Relaxed structures: KCNS

One point defect at a time was put into KCNS: S vacancy; K vacancy. The perfect cell has 32 atoms. Its lattice was held, and the atoms relaxed.

A neutral S vacancy in KCNS (Pbcm), 32-atom cell, relaxed in r2SCAN (VASP):
31
Lattice="-6.6928 6.6573 0 6.6928 6.6573 0 0 -6.6573 -7.5001" pbc="T T T"
K -1.238 -1.716 -7.459
C 1.574 -1.43 -5.679
N 0.764 -0.563 -5.656
N -0.731 2.754 -5.655
S -4.014 4.041 -5.709
N -0.731 -3.903 -5.595
S -2.653 0.707 -5.623
S 4.04 0.707 -5.627
C -1.544 1.892 -5.645
C 5.149 1.892 -5.605
C 1.574 5.228 -5.571
N 0.764 6.094 -5.594
S 2.679 4.041 -5.541
K -1.238 4.941 -3.791
K -1.282 -1.647 -3.713
K 1.315 1.51 -3.705
K 1.312 8.392 -3.732
N -0.849 0.699 -1.875
C -1.657 1.566 -1.875
S 3.991 2.487 -1.875
S -2.783 2.739 -1.875
N 0.779 3.829 -1.875
C 1.575 4.708 -1.875
C -5.248 5.05 -1.875
S 2.665 5.911 -1.875
N -0.786 7.09 -1.875
C -1.601 7.951 -1.875
N 0.835 10.698 -1.875
K 1.315 1.51 -0.045
K 1.312 8.392 -0.018
K -1.282 11.668 -0.037

A neutral S vacancy in KCNS (Pbcm), 32-atom cell, relaxed in PBEsol (VASP):
31
Lattice="-6.6602 6.5705 0 6.6602 6.5705 0 0 -6.5705 -7.4945" pbc="T T T"
K -1.211 -1.698 -7.45
C 1.583 -1.427 -5.675
N -0.72 2.717 -5.658
S -3.967 3.958 -5.719
N -0.72 -3.853 -5.584
N 0.764 -0.56 -5.643
S -2.659 0.672 -5.623
S 4.001 0.672 -5.618
C -1.542 1.854 -5.647
C 5.118 1.854 -5.595
C 1.583 5.144 -5.567
N 0.764 6.011 -5.598
S 2.693 3.958 -5.523
K -1.211 4.872 -3.791
K -1.283 -1.62 -3.712
K 1.313 1.461 -3.684
K 1.311 8.29 -3.737
N -0.875 0.703 -1.874
C -1.684 1.576 -1.874
S 3.954 2.479 -1.874
S -2.811 2.753 -1.874
N 0.778 3.769 -1.874
C 1.581 4.651 -1.874
C -5.247 5.048 -1.874
S 2.676 5.853 -1.874
N -0.779 6.993 -1.874
C -1.601 7.857 -1.874
N 0.836 10.584 -1.874
K 1.313 1.461 -0.063
K 1.311 8.29 -0.011
K -1.283 11.52 -0.035

A neutral K vacancy in KCNS (Pbcm), 32-atom cell, spin-polarized, relaxed in r2SCAN (VASP):
{"group": "C2", "cell": {"a": 13.315, "b": 13.386, "c": 10.028, "beta": 131.59}, "sites": [["C", "4c", 0.1042, 0.2599, 0.2327], ["C", "4c", 0.1054, 0.7559, 0.2514], ["C", "4c", 0.1395, 0.9895, 0.7447], ["C", "4c", 0.1502, 0.4967, 0.76], ["K", "2a", 0, 0.4812, 0], ["K", "2a", 0, 0.9729, 0], ["K", "2b", 0, 0.7794, 0.5], ["K", "4c", 0.2357, 0.2766, 0.9717], ["K", "4c", 0.2395, 0.4599, 0.4989], ["N", "4c", 0.0356, 0.8165, 0.2418], ["N", "4c", 0.0381, 0.3245, 0.221], ["N", "4c", 0.208, 0.9298, 0.7499], ["N", "4c", 0.2216, 0.4389, 0.7689], ["S", "4c", 0.0453, 0.0721, 0.7336], ["S", "4c", 0.0554, 0.5787, 0.7499], ["S", "4c", 0.1953, 0.172, 0.2476], ["S", "4c", 0.2021, 0.6735, 0.2679]]}

A neutral K vacancy in KCNS (Pbcm), 32-atom cell, spin-polarized, relaxed in PBEsol (VASP):
{"group": "C2", "cell": {"a": 13.141, "b": 13.32, "c": 9.967, "beta": 131.24}, "sites": [["C", "4c", 0.1046, 0.259, 0.232], ["C", "4c", 0.1071, 0.7542, 0.2528], ["C", "4c", 0.138, 0.9905, 0.7438], ["C", "4c", 0.1496, 0.4985, 0.7605], ["K", "2a", 0, 0.4806, 0], ["K", "2a", 0, 0.9728, 0], ["K", "2b", 0, 0.7802, 0.5], ["K", "4c", 0.2359, 0.2768, 0.9715], ["K", "4c", 0.2383, 0.4589, 0.4985], ["N", "4c", 0.0368, 0.8162, 0.2433], ["N", "4c", 0.0378, 0.3248, 0.2199], ["N", "4c", 0.2078, 0.9298, 0.75], ["N", "4c", 0.2221, 0.4396, 0.7699], ["S", "4c", 0.0423, 0.0744, 0.7311], ["S", "4c", 0.0535, 0.5816, 0.7495], ["S", "4c", 0.1965, 0.1698, 0.2475], ["S", "4c", 0.2043, 0.6703, 0.2694]]}
